Relaxed structures: CdZn3O4

In CdZn3O4, one Zn atom in 12 (site 1 of 3) was replaced by Mg, Al or Cu. All runs used one cell of 32 atoms, in which the atoms and the lattice relaxed.

Mg substituting for Zn (site 1 of 3) in CdZn3O4 (Pm), 1 in 12, relaxed in PBEsol (Quantum ESPRESSO):
32
Lattice="-5.3309 0 5.7718 5.3844 0 5.8215 -5.3576 6.5901 -0.0249" pbc="T T T"
O -4.614 4.949 0.786
O -2.224 3.291 1.933
Cd -0.026 0.005 1.967
Zn -2.654 0.007 3.888
Zn -2.654 3.288 3.888
Zn -2.653 6.58 3.885
O -4.63 3.293 3.989
O 0.728 3.297 3.997
O -4.63 6.588 3.972
Zn -5.348 1.648 4.811
O -1.97 1.648 4.808
Zn 0.018 1.648 4.81
O -7.325 4.948 4.785
Zn -5.335 4.946 4.801
O -1.968 4.937 4.81
Zn 0.022 4.939 4.826
O -4.587 1.648 6.585
O 0.744 1.648 6.605
O -4.587 4.936 6.583
Mg -2.647 1.648 6.703
Zn 2.693 1.648 6.713
Zn -7.998 4.947 6.68
Zn -2.64 4.938 6.705
O -2.176 0.002 7.734
Cd -5.357 3.29 7.739
O -2.176 3.293 7.734
O 3.161 0.004 7.754
Cd 0.026 3.306 7.779
Cd -5.332 6.579 7.754
Zn -2.626 3.305 9.682
O 0.754 0.002 9.811
O -1.952 1.648 10.601

Al substituting for Zn (site 1 of 3) in CdZn3O4 (Pm), 1 in 12, relaxed in PBEsol (Quantum ESPRESSO):
32
Lattice="-5.3692 0 5.7321 5.4259 0 5.7843 -5.3976 6.5565 -0.0261" pbc="T T T"
O -4.643 4.933 0.784
Cd -0.04 0.022 1.943
O -2.229 3.29 1.939
Zn 2.712 0.024 3.887
Zn -2.691 3.293 3.878
Zn -8.089 6.542 3.852
O 0.742 0.017 3.966
O -4.655 3.277 3.963
O 0.742 3.261 3.966
O -7.37 4.9 4.729
Zn -5.37 1.639 4.768
Zn 0.017 1.639 4.809
Zn -5.377 4.93 4.759
O -1.972 4.935 4.755
Zn 0.02 4.905 4.786
O -2.026 1.639 4.961
O -4.458 1.639 6.524
O -4.615 4.902 6.542
O 0.772 1.639 6.582
Zn -8.071 4.917 6.61
Zn -2.673 4.918 6.636
Al -2.689 1.639 6.662
Zn 2.711 1.639 6.689
O -2.232 0.147 7.585
O -2.232 3.131 7.585
Cd -5.409 3.256 7.675
Cd 0.009 3.294 7.726
Cd -5.389 6.54 7.7
O -2.2 6.545 7.697
Zn -2.657 3.255 9.62
O 0.771 0.001 9.747
O -1.924 1.639 10.547

Cu substituting for Zn (site 1 of 3) in CdZn3O4 (Pm), 1 in 12, spin-polarized, relaxed in PBEsol (Quantum ESPRESSO):
32
Lattice="-5.3059 0 5.7983 5.3528 0 5.8422 -5.3293 6.5792 -0.0219" pbc="T T T"
O -4.605 4.93 0.789
O -2.174 3.292 1.945
Cd 0.029 0.018 1.976
Zn -2.647 3.301 3.893
Zn -7.976 6.567 3.871
O 0.706 0.009 4.027
Zn 2.682 0.004 3.956
O -4.621 3.299 3.977
O 0.706 3.281 4.027
Zn -5.292 1.645 4.798
O -1.991 1.645 4.795
O -7.303 4.939 4.823
Zn -5.317 4.935 4.822
O -1.974 4.93 4.845
Zn 0.012 4.934 4.844
Zn -0.004 1.645 4.856
O -4.491 1.645 6.569
O 0.754 1.645 6.636
O -4.581 4.938 6.609
Cu -2.602 1.645 6.69
Zn -7.964 4.938 6.716
Zn -2.634 4.93 6.738
Zn 2.698 1.645 6.765
Cd -0.023 0 7.789
Cd -5.277 3.271 7.774
O -2.219 3.292 7.802
Cd -0.023 3.289 7.789
O -7.548 6.577 7.78
O -2.151 6.577 7.765
Zn -2.624 3.286 9.754
O -4.597 6.57 9.797
O -1.923 1.645 10.675
